Computed properties of Sc5CuZn4 (P4/mmm)

The starting structure is a calculated one from the Alexandria database (agm003642730).

r2SCAN: meta-GGA DFT (our DFT code), gave the structure
HSE06: hybrid DFT (our DFT code), at the r2SCAN geometry
PBEsol: plane-wave DFT (our DFT code), relaxed for itself

Computing times, on virtual CPUs of a shared AMD EPYC server
Method | k-points | One run
r2SCAN (our DFT code) | 10×10×2 | 54 s on 1 CPU
r2SCAN (GPAW) | 10×10×2 | not given
PBEsol (our DFT code) | 10×10×2 | 37 s on 1 CPU
r2SCAN+D3(BJ)-ATM (our DFT code) | 10×10×2 | 42 s on 1 CPU
HSE06 (our DFT code) | 10×10×2 | 55 s on 6 CPUs
One run is the wall time to compute the 10-atom cell from scratch, at fixed geometry with those k-points, plus any analysis of its bands, orbitals and charges, which differs between methods.

HSE06 tends to make a metal's bands too wide and its moments too large, so a GGA is often nearer to measurement. The density of states is a broadened average over interpolated bands, and can be 20% or more from the value at the Fermi level itself.

The crystal is tetragonal (P4/mmm). Its primitive cell in JSON:
{"lattice_angstrom": [[3.3066, 0.0, 0.0], [0.0, 3.3066, 0.0], [0.0, 0.0, 16.6179]], "species": ["Sc", "Sc", "Sc", "Sc", "Sc", "Cu", "Zn", "Zn", "Zn", "Zn"], "fractional": [[0.0, 0.0, 0.0], [0.0, 0.0, 0.2017], [0.0, 0.0, 0.7983], [0.0, 0.0, 0.405], [0.0, 0.0, 0.595], [0.5, 0.5, 0.5], [0.5, 0.5, 0.1015], [0.5, 0.5, 0.8985], [0.5, 0.5, 0.3024], [0.5, 0.5, 0.6976]]}

At 0 K, PBEsol finds no imaginary vibration at the zone centre.

Formation energy (eV/atom): r2SCAN gives −0.395, PBEsol gives −0.359
Volume per atom (Å³): r2SCAN gives 18.17, PBEsol gives 17.69
Bulk modulus (GPa): PBEsol gives 86
Density of states at E_F (states/eV per atom): r2SCAN gives 0.73, HSE06 gives 0.54, PBEsol gives 0.90
Shear modulus (GPa): PBEsol gives 46
Debye temperature from elasticity (K): PBEsol gives 382

It has no band gap in r2SCAN, and the states at the Fermi level are mainly Sc d. It has none in HSE06 either.